Relaxed structures: YTaN2

In YTaN2, one N atom in 14 was replaced by O or S. All runs used one cell of 28 atoms, in which the atoms and the lattice relaxed.

YTaN2 (R-3m), relaxed in SOGGA11 (VASP):
{"group": "R-3m", "cell": {"a": 3.226, "c": 16.053}, "sites": [["N", "6c", 0, 0, 0.2405], ["Ta", "3b", 0, 0, 0.5], ["Y", "3a", 0, 0, 0]]}

YTaN2 (R-3m), relaxed in HSE06 (our DFT code):
{"group": "R-3m", "cell": {"a": 3.221, "c": 16.045}, "sites": [["N", "6c", 0, 0, 0.2405], ["Ta", "3b", 0, 0, 0.5], ["Y", "3a", 0, 0, 0]]}

YTaN2 (R-3m), relaxed in HISS (our DFT code):
{"group": "R-3m", "cell": {"a": 3.213, "c": 16.02}, "sites": [["N", "6c", 0, 0, 0.2403], ["Ta", "3b", 0, 0, 0.5], ["Y", "3a", 0, 0, 0]]}

O substituting for N in YTaN2 (R-3m), 1 in 14, relaxed in r2SCAN (our DFT code):
{"group": "R3", "cell": {"a": 8.572, "c": 16.08}, "sites": [["N", "3a", 0, 0, 0.76], ["N", "9b", 0.0495, 0.8092, 0.9082], ["N", "9b", 0.0503, 0.8108, 0.4241], ["N", "9b", 0.1424, 0.4259, 0.2402], ["N", "9b", 0.1461, 0.4327, 0.7622], ["O", "3a", 0, 0, 0.2398], ["Ta", "3a", 0, 0, 0.4996], ["Ta", "9b", 0.0481, 0.7932, 0.1638], ["Ta", "9b", 0.1453, 0.4284, 0.4996], ["Y", "3a", 0, 0, 0.9998], ["Y", "9b", 0.0494, 0.8119, 0.6664], ["Y", "9b", 0.1406, 0.4273, 0.0025]]}

O substituting for N in YTaN2 (R-3m), 1 in 14, relaxed in PBEsol (our DFT code):
{"group": "R3", "cell": {"a": 8.508, "c": 16.005}, "sites": [["N", "3a", 0, 0, 0.7597], ["N", "9b", 0.0493, 0.8095, 0.908], ["N", "9b", 0.0503, 0.8107, 0.4246], ["N", "9b", 0.1426, 0.4267, 0.2404], ["N", "9b", 0.1455, 0.4321, 0.7617], ["O", "3a", 0, 0, 0.2392], ["Ta", "3a", 0, 0, 0.4998], ["Ta", "9b", 0.0488, 0.7955, 0.1639], ["Ta", "9b", 0.1442, 0.4292, 0.4999], ["Y", "3a", 0, 0, 0], ["Y", "9b", 0.0493, 0.8114, 0.6664], ["Y", "9b", 0.1406, 0.4274, 0.0023]]}

O substituting for N in YTaN2 (R-3m), 1 in 14, relaxed in SOGGA11 (VASP):
{"group": "R3", "cell": {"a": 8.55, "c": 16.033}, "sites": [["N", "3a", 0, 0, 0.2402], ["N", "9b", 0.0473, 0.236, 0.9057], ["N", "9b", 0.0486, 0.2393, 0.4261], ["N", "9b", 0.1431, 0.7155, 0.7588], ["N", "9b", 0.1442, 0.7166, 0.2418], ["O", "3a", 0, 0, 0.7606], ["Ta", "3a", 0, 0, 0.5004], ["Ta", "9b", 0.048, 0.238, 0.1667], ["Ta", "9b", 0.1313, 0.7155, 0.5027], ["Y", "3a", 0, 0, 0.9996], ["Y", "9b", 0.0471, 0.2405, 0.6642], ["Y", "9b", 0.1437, 0.7148, 0.0003]]}

O substituting for N in YTaN2 (R-3m), 1 in 14, relaxed in HSE06 (our DFT code):
{"group": "R3", "cell": {"a": 8.536, "c": 16.035}, "sites": [["N", "3a", 0, 0, 0.7596], ["N", "9b", 0.0499, 0.809, 0.9092], ["N", "9b", 0.05, 0.8112, 0.4228], ["N", "9b", 0.1424, 0.4253, 0.2405], ["N", "9b", 0.1466, 0.4334, 0.7622], ["O", "3a", 0, 0, 0.2398], ["Ta", "3a", 0, 0, 0.4991], ["Ta", "9b", 0.0466, 0.7907, 0.1641], ["Ta", "9b", 0.1474, 0.427, 0.4995], ["Y", "3a", 0, 0, 0.9989], ["Y", "9b", 0.0491, 0.8124, 0.6667], ["Y", "9b", 0.1404, 0.4269, 0.0027]]}

O substituting for N in YTaN2 (R-3m), 1 in 14, relaxed in HISS (our DFT code):
{"group": "R3", "cell": {"a": 8.515, "c": 16.036}, "sites": [["N", "3a", 0, 0, 0.7598], ["N", "9b", 0.0488, 0.8122, 0.4217], ["N", "9b", 0.0498, 0.8088, 0.9099], ["N", "9b", 0.1427, 0.4245, 0.2399], ["N", "9b", 0.1467, 0.4336, 0.7627], ["O", "3a", 0, 0, 0.2404], ["Ta", "3a", 0, 0, 0.4991], ["Ta", "9b", 0.0441, 0.7878, 0.1642], ["Ta", "9b", 0.151, 0.4253, 0.4993], ["Y", "3a", 0, 0, 0.9984], ["Y", "9b", 0.0486, 0.813, 0.6674], ["Y", "9b", 0.1401, 0.4262, 0.0023]]}

S substituting for N in YTaN2 (R-3m), 1 in 14, relaxed in r2SCAN (our DFT code):
{"group": "R3", "cell": {"a": 8.673, "c": 16.268}, "sites": [["N", "3a", 0, 0, 0.7607], ["N", "9b", 0.0442, 0.81, 0.9089], ["N", "9b", 0.0574, 0.82, 0.4212], ["N", "9b", 0.1421, 0.4266, 0.2394], ["N", "9b", 0.1478, 0.4263, 0.7618], ["S", "3a", 0, 0, 0.2371], ["Ta", "3a", 0, 0, 0.4991], ["Ta", "9b", 0.0452, 0.7763, 0.1639], ["Ta", "9b", 0.1471, 0.427, 0.499], ["Y", "3a", 0, 0, 0.0019], ["Y", "9b", 0.0453, 0.8114, 0.6663], ["Y", "9b", 0.1342, 0.4155, 0.0065]]}

S substituting for N in YTaN2 (R-3m), 1 in 14, relaxed in PBEsol (our DFT code):
{"group": "R3", "cell": {"a": 8.606, "c": 16.154}, "sites": [["N", "3a", 0, 0, 0.76], ["N", "9b", 0.0444, 0.8101, 0.908], ["N", "9b", 0.0584, 0.8194, 0.4222], ["N", "9b", 0.1423, 0.4287, 0.2399], ["N", "9b", 0.1478, 0.4278, 0.7621], ["S", "3a", 0, 0, 0.2377], ["Ta", "3a", 0, 0, 0.4989], ["Ta", "9b", 0.0496, 0.7817, 0.1633], ["Ta", "9b", 0.1441, 0.4301, 0.4993], ["Y", "3a", 0, 0, 0.0026], ["Y", "9b", 0.046, 0.8105, 0.666], ["Y", "9b", 0.1343, 0.4162, 0.0061]]}

S substituting for N in YTaN2 (R-3m), 1 in 14, relaxed in SOGGA11 (VASP):
{"group": "R3", "cell": {"a": 8.649, "c": 16.194}, "sites": [["N", "3a", 0, 0, 0.76], ["N", "9b", 0.0441, 0.8101, 0.9074], ["N", "9b", 0.0571, 0.8177, 0.4236], ["N", "9b", 0.1427, 0.4305, 0.2398], ["N", "9b", 0.1467, 0.4266, 0.761], ["S", "3a", 0, 0, 0.24], ["Ta", "3a", 0, 0, 0.499], ["Ta", "9b", 0.0496, 0.7865, 0.163], ["Ta", "9b", 0.1426, 0.4306, 0.4997], ["Y", "3a", 0, 0, 0.0024], ["Y", "9b", 0.0453, 0.8092, 0.6656], ["Y", "9b", 0.1335, 0.4165, 0.0062]]}

S substituting for N in YTaN2 (R-3m), 1 in 14, relaxed in HSE06 (our DFT code):
{"group": "R3", "cell": {"a": 8.637, "c": 16.236}, "sites": [["N", "3a", 0, 0, 0.2401], ["N", "9b", 0.0505, 0.2401, 0.4276], ["N", "9b", 0.0545, 0.2396, 0.9049], ["N", "9b", 0.1427, 0.7104, 0.7561], ["N", "9b", 0.1541, 0.7225, 0.2468], ["S", "3a", 0, 0, 0.7636], ["Ta", "3a", 0, 0, 0.5016], ["Ta", "9b", 0.0583, 0.2409, 0.1677], ["Ta", "9b", 0.1056, 0.7083, 0.5024], ["Y", "3a", 0, 0, 0.9988], ["Y", "9b", 0.0516, 0.2513, 0.6607], ["Y", "9b", 0.1451, 0.7112, 0.9991]]}

S substituting for N in YTaN2 (R-3m), 1 in 14, relaxed in HISS (our DFT code):
{"group": "R3", "cell": {"a": 8.615, "c": 16.236}, "sites": [["N", "3a", 0, 0, 0.2401], ["N", "9b", 0.0512, 0.2401, 0.4278], ["N", "9b", 0.0549, 0.2402, 0.9051], ["N", "9b", 0.1431, 0.7103, 0.7552], ["N", "9b", 0.1545, 0.7208, 0.2479], ["S", "3a", 0, 0, 0.7639], ["Ta", "3a", 0, 0, 0.5015], ["Ta", "9b", 0.0629, 0.2424, 0.1676], ["Ta", "9b", 0.1031, 0.7065, 0.5021], ["Y", "3a", 0, 0, 0.9986], ["Y", "9b", 0.0514, 0.2518, 0.6612], ["Y", "9b", 0.1455, 0.7105, 0.9984]]}
